Na4CTe6O (P-62m)

Na4CTe6O was derived from Li4CS6O (P31m; itself made from Li2PS3 by substitution) by replacing S by Te, then replacing Li by Na.

Method
PBE: plane-wave DFT (VASP), gave the structure
SevenNet-0: machine-learned potential, relaxed for itself

Computing times, on virtual CPUs of a shared server
Method | k-points | One run
PBE (VASP) | 6×6×4 | 3.3 min on 2 CPUs
SevenNet-0 | n/a | under 1 s on 1 CPU
One run is the wall time to compute the 12-atom cell from scratch, at fixed geometry with those k-points, plus any analysis of its bands, orbitals and charges, which differs between methods.

A machine-learned potential finds that this structure, once disturbed, distorts and gains at least 65 meV per atom. The density of states is a broadened average over interpolated bands, and can be 20% or more from the value at the Fermi level itself. The formation energy's elemental references include diamond-cubic C.

Structure
The crystal is hexagonal (P-62m). Its primitive cell in POSCAR format:
Na4CTe6O
1.0
6.6405 0 0
-3.3202 5.7508 0
0 0 9.2928
Na C O Te
4 1 1 6
Direct
0.6667 0.3333 0.9857
0.3333 0.6667 0.9857
0.3333 0.6667 0.4881
0.6667 0.3333 0.4881
0 0 0.2369
0 0 0.7369
0 0.687 0.2369
0.687 0 0.2369
0.313 0.313 0.2369
0 0.3304 0.7369
0.3304 0 0.7369
0.6696 0.6696 0.7369

Properties
Method | Formation energy (eV/atom) | Volume per atom (Å³) | Density of states within 0.4 eV of E_F (states/eV per atom)
PBE | −0.197 | 29.57 | 0.47
SevenNet-0 | −0.190 | 29.12 | n/a

It has no band gap in PBE, and the states at the Fermi level are mainly Te p.

Stability
At 0 K, SevenNet-0 finds it unstable, with imaginary vibration at the zone centre (down to 366i cm⁻¹).